Relaxed structures: LiSbSn2O6

One point defect at a time was put into LiSbSn2O6: Sn vacancy (site 1 of 2); Li-on-Sn antisite (site 1 of 2); Sn vacancy (site 2 of 2). The perfect cell has 30 atoms. Its lattice was held, and the atoms relaxed.

A neutral Sn vacancy (site 1 of 2) in LiSbSn2O6 (R3), 30-atom cell, spin-polarized, relaxed in PBE (VASP):
29
Lattice="-5.6306 0 0 2.8153 4.8762 0 0 0 -14.1736" pbc="T T T"
Sn 0 0 -14.081
O 0.56 1.786 -13.385
O -1.549 3.498 -13.385
O 0.989 4.469 -13.385
Sb -2.815 1.625 -12.625
Sn 0 3.251 -11.855
O -3.375 0.222 -11.174
O -1.32 1.842 -11.174
O -3.75 2.812 -11.174
Sn -2.815 1.625 -9.547
O 0.997 1.771 -8.617
O -1.78 3.128 -8.617
O 0.783 4.854 -8.617
Sb 0 3.251 -7.735
Li 0 0 -7.09
Li -2.815 1.625 -6.432
O -0.749 1.876 -6.305
O 1.565 3.29 -6.305
O -0.817 4.587 -6.305
Sn 0 3.251 -4.945
O -1.879 0.035 -3.784
O -4.661 1.609 -3.784
O -1.907 3.232 -3.784
Sb 0 0 -2.966
Sn -2.815 1.625 -2.565
O -4.07 0.208 -1.62
O -0.96 1.248 -1.62
O -3.416 3.421 -1.62
Li 0 3.251 -0.564

A neutral Li-on-Sn antisite (site 1 of 2) in LiSbSn2O6 (R3), 30-atom cell, spin-polarized, relaxed in PBE (VASP):
30
Lattice="-5.6306 0 0 2.8153 4.8762 0 0 0 -14.1736" pbc="T T T"
Sn 0 0 -14.058
O 0.529 1.77 -13.253
O -1.547 3.533 -13.253
O 1.018 4.449 -13.253
Sb -2.815 1.625 -12.574
Sn 0 3.251 -11.792
O -3.458 0.215 -11.038
O -1.273 1.774 -11.038
O -3.715 2.887 -11.038
Li 0 0 -9.587
Sn -2.815 1.625 -9.493
O 0.91 1.702 -8.647
O -1.796 3.237 -8.647
O 0.886 4.813 -8.647
Sb 0 3.251 -7.671
Li 0 0 -6.653
O -0.758 1.892 -6.291
O 1.556 3.274 -6.291
O -0.798 4.587 -6.291
Li -2.815 1.625 -6.161
Sn 0 3.251 -4.837
O -1.959 0.035 -3.734
O -4.621 1.679 -3.734
O -1.866 3.162 -3.734
Sb 0 0 -2.936
Sn -2.815 1.625 -2.485
O -4.085 0.223 -1.528
O -0.966 1.227 -1.528
O -3.395 3.426 -1.528
Li 0 3.251 -0.481

A neutral Sn vacancy (site 2 of 2) in LiSbSn2O6 (R3), 30-atom cell, relaxed in PBE (VASP):
29
Lattice="-5.6306 0 0 2.8153 4.8762 0 0 0 -14.1736" pbc="T T T"
O 1.051 1.962 -13.178
O -1.642 2.985 -13.178
O 0.591 4.806 -13.178
Sb -2.815 1.625 -12.404
Sn 0 3.251 -11.929
O -3.516 0.196 -10.859
O -1.227 1.733 -10.859
O -3.702 2.947 -10.859
Li 0 0 -10.398
Sn -2.815 1.625 -9.385
O -1.655 0.309 -8.314
O -4.536 1.279 -8.314
O -2.255 3.289 -8.314
Sb 0 3.251 -7.797
Sn 0 0 -7.042
Li -2.815 1.625 -6.204
O -0.674 1.835 -6.198
O 1.563 3.375 -6.198
O -0.889 4.542 -6.198
Sn 0 3.251 -4.676
O -1.816 0.051 -3.824
O -4.679 1.547 -3.824
O -1.951 3.278 -3.824
Sb 0 0 -2.638
Sn -2.815 1.625 -2.594
O -3.89 0.117 -1.707
O -0.972 1.449 -1.707
O -3.585 3.31 -1.707
Li 0 3.251 -0.722
